Crystal record: HfTiN2BrCl (Pm)

This crystal was built from HfTiN2Cl2 (P21/m; itself made from TiNCl by substitution) by replacing 50% of the Cl by Br in an ordered pattern.

How was it computed?
We optimised the atoms and lattice with plane-wave PBE+D3(BJ) in GPAW, keeping the symmetry. We then ran the hybrid HSE06 (VASP) on the result. For comparison we relaxed it with the machine-learned potential SevenNet-0+D3(BJ).

Computing times, on virtual CPUs of a shared server
Method | k-points | One run
PBE+D3(BJ) (GPAW) | 3×7×3 | 3.4 min on 6 CPUs
r2SCAN+rVV10 (VASP) | 3×7×3 | not given
HSE06 (VASP) | 2×4×2 | not given
SevenNet-0+D3(BJ) | n/a | under 1 s on 1 CPU
One run is the wall time to compute the 12-atom cell from scratch, at fixed geometry with those k-points, plus any analysis of its bands, orbitals and charges, which differs between methods.

The formation energy's elemental references include the Br2 molecule.

Where are the atoms?
The crystal is monoclinic, Pm (No. 6), with a = 8.040 Å, b = 3.423 Å, c = 9.107 Å, β = 115.9°. Its sites are N 1a (0.098, 0, 0.957), 1b (0.905, 1/2, 0.050), 1a (0.613, 0, 0.964), 1b (0.390, 1/2, 0.042); Br 1b (0.202, 1/2, 0.637), 1b (0.709, 1/2, 0.673); Cl 1a (0.790, 0, 0.348), 1a (0.286, 0, 0.315); Ti 1b (0.169, 1/2, 0.092), 1a (0.834, 0, 0.915); Hf 1b (0.681, 1/2, 0.115), 1a (0.321, 0, 0.891).

What does the calculation predict?
Band gap (eV): PBE+D3(BJ) gives 1.12, HSE06 gives 2.15
Formation energy (eV/atom): PBE+D3(BJ) gives −1.684, SevenNet-0+D3(BJ) gives −1.773
Volume per atom (Å³): PBE+D3(BJ) gives 18.80, SevenNet-0+D3(BJ) gives 18.57
Bulk modulus (GPa): SevenNet-0+D3(BJ) gives 41

In PBE+D3(BJ) the gap is direct; the valence edge is mainly N p; the conduction edge is mainly Ti d.

What is known of its stability?
At 0 K, SevenNet-0+D3(BJ) finds no imaginary vibration in a supercell of 48 atoms.